Trigonal Al2B2PN3 from first principles

This crystal was built from AlBN2 (P3m1; itself made from AlN by substitution) by replacing 25% of the N by P in an ordered pattern. Its cell repeats the parent's along one axis only, so it is a superlattice, whose gap and energy can be far from those of a well-mixed alloy.

Method
PBE: plane-wave DFT (VASP), gave the structure
PET-OMat-S: machine-learned potential, relaxed for itself
r2SCAN: meta-GGA DFT (VASP), at the PBE geometry

Computing times, on virtual CPUs of a shared server
Method | k-points | One run
PBE (VASP) | 15×15×4 | 1.7 min on 1 CPU
r2SCAN (VASP) | 15×15×4 | 7.2 min on 1 CPU
PET-OMat-S | n/a | under 1 s on 1 CPU
One run is the wall time to compute the 8-atom cell from scratch, at fixed geometry with those k-points, plus any analysis of its bands, orbitals and charges, which differs between methods.

A machine-learned potential finds that this structure, once disturbed, distorts and gains at least 110 meV per atom. The formation energy's elemental references include orthorhombic P.

Structure
data_Al2B2PN3
_symmetry_space_group_name_H-M 'P3m1'
_symmetry_Int_Tables_number 156
_cell_length_a 3.041
_cell_length_b 3.041
_cell_length_c 9.966
_cell_angle_alpha 90
_cell_angle_beta 90
_cell_angle_gamma 120
loop_
_atom_site_label
_atom_site_fract_x
_atom_site_fract_y
_atom_site_fract_z
B1 0 0 0.5341
B2 0 0 0.0013
P1 0.3333 0.6667 0.4558
N1 0.3333 0.6667 0.949
N2 0 0 0.1537
N3 0 0 0.6932
Al1 0.3333 0.6667 0.216
Al2 0.3333 0.6667 0.7568

Properties
Property | Method and value
Band gap (eV) | PBE gives 0.96, r2SCAN gives 1.24
Formation energy (eV/atom) | PBE gives −0.773, PET-OMat-S gives −0.801
Volume per atom (Å³) | PBE gives 9.98, PET-OMat-S gives 9.95
Bulk modulus (GPa) | PET-OMat-S gives 190

In PBE the gap is indirect; the valence edge is mainly P p and B p.

Stability
At 0 K, PET-OMat-S finds it unstable, with imaginary vibration in a supercell of 32 atoms (down to 242i cm⁻¹).